Relaxed structures: Sn2SSe

Sheets with different numbers of (001) layers were taken from layered Sn2SSe, stacked as in the bulk. Indices refer to the conventional cell of the ordered crystal (P21/m). Each sheet stands free in vacuum, and its atoms and in-plane lattice relaxed.

Sn2SSe (P21/m), relaxed in rev-vdW-DF2 (VASP):
{"group": "P2_1/m", "cell": {"a": 4.411, "b": 4.112, "c": 11.45, "beta": 90.02}, "sites": [["S", "2e", 0.4782, 0.25, 0.1435], ["Se", "2e", 0.0265, 0.25, 0.6469], ["Sn", "2e", 0.1305, 0.25, 0.8863], ["Sn", "2e", 0.4064, 0.25, 0.3738]]}

A sheet of Sn2SSe (P21/m), 1 layer, relaxed in rev-vdW-DF2 (VASP):
8
Lattice="4.3745 0 0 0 4.1373 0 0 0 21.5573" pbc="T T F"
Sn 1.852 3.103 6.55
Se 4.275 1.034 6.726
S 2.107 3.103 9.155
Sn 3.853 1.034 9.455
Sn 0.521 3.103 12.102
S 2.267 1.034 12.402
Se 0.1 3.103 14.832
Sn 2.522 1.034 15.007

A sheet of Sn2SSe (P21/m), 2 layers, relaxed in rev-vdW-DF2 (VASP):
16
Lattice="4.394 0 0 0 4.1238 0 0 0 33.003" pbc="T T F"
Sn 1.849 3.093 6.552
Se 4.294 1.031 6.729
S 2.117 3.093 9.16
Sn 3.865 1.031 9.463
Sn 0.572 3.093 12.082
S 2.294 1.031 12.421
Se 0.118 3.093 14.821
Sn 2.602 1.031 15.056
Sn 1.796 3.093 17.947
Se 4.28 1.031 18.182
S 2.104 3.093 20.582
Sn 3.827 1.031 20.921
Sn 0.533 3.093 23.54
S 2.281 1.031 23.843
Se 0.104 3.093 26.274
Sn 2.549 1.031 26.451
